Relaxed structures: GeHfO4

A uniaxial stress strained GeHfO4 along [100]. Positive strain is tensile. Indices refer to the conventional cell of the ordered crystal (P21/m). The atoms and the rest of the lattice relaxed, so that the only stress is the imposed one.

GeHfO4 (P21/m), relaxed in PBEsol (VASP):
{"group": "P2_1/m", "cell": {"a": 6.046, "b": 3.86, "c": 8.957, "beta": 91.82}, "sites": [["Ge", "2e", 0.0179, 0.75, 0.8765], ["Hf", "2e", 0.4933, 0.25, 0.3488], ["O", "2e", 0.0078, 0.25, 0.9213], ["O", "2e", 0.2093, 0.25, 0.2485], ["O", "2e", 0.2721, 0.75, 0.7923], ["O", "2e", 0.4659, 0.25, 0.5842]]}

GeHfO4 (P21/m), -1.5% uniaxial strain along [100], relaxed in PBEsol (VASP):
{"group": "P2_1/m", "cell": {"a": 5.955, "b": 3.851, "c": 8.994, "beta": 91.96}, "sites": [["Ge", "2e", 0.0265, 0.75, 0.8776], ["Hf", "2e", 0.4867, 0.25, 0.3492], ["O", "2e", 0.012, 0.25, 0.9221], ["O", "2e", 0.1938, 0.25, 0.2555], ["O", "2e", 0.2895, 0.75, 0.801], ["O", "2e", 0.4634, 0.25, 0.5845]]}

GeHfO4 (P21/m), +3% uniaxial strain along [100], relaxed in PBEsol (VASP):
{"group": "P2_1/m", "cell": {"a": 6.225, "b": 3.895, "c": 8.771, "beta": 90.01}, "sites": [["Ge", "2e", 0.0006, 0.75, 0.8738], ["Hf", "2e", 0.4994, 0.25, 0.3469], ["O", "2e", 0.0004, 0.25, 0.9189], ["O", "2e", 0.2368, 0.25, 0.231], ["O", "2e", 0.2389, 0.75, 0.7702], ["O", "2e", 0.4999, 0.25, 0.5868]]}

GeHfO4 (P21/m), +3% uniaxial strain along [100], other dimensions held, relaxed in PBEsol (VASP):
{"group": "P2_1/m", "cell": {"a": 6.227, "b": 3.86, "c": 8.957, "beta": 91.85}, "sites": [["Ge", "2e", 0.0012, 0.75, 0.8738], ["Hf", "2e", 0.4919, 0.75, 0.653], ["O", "2e", 0.0004, 0.75, 0.0787], ["O", "2e", 0.2374, 0.75, 0.7734], ["O", "2e", 0.2402, 0.25, 0.233], ["O", "2e", 0.4706, 0.25, 0.5828]]}
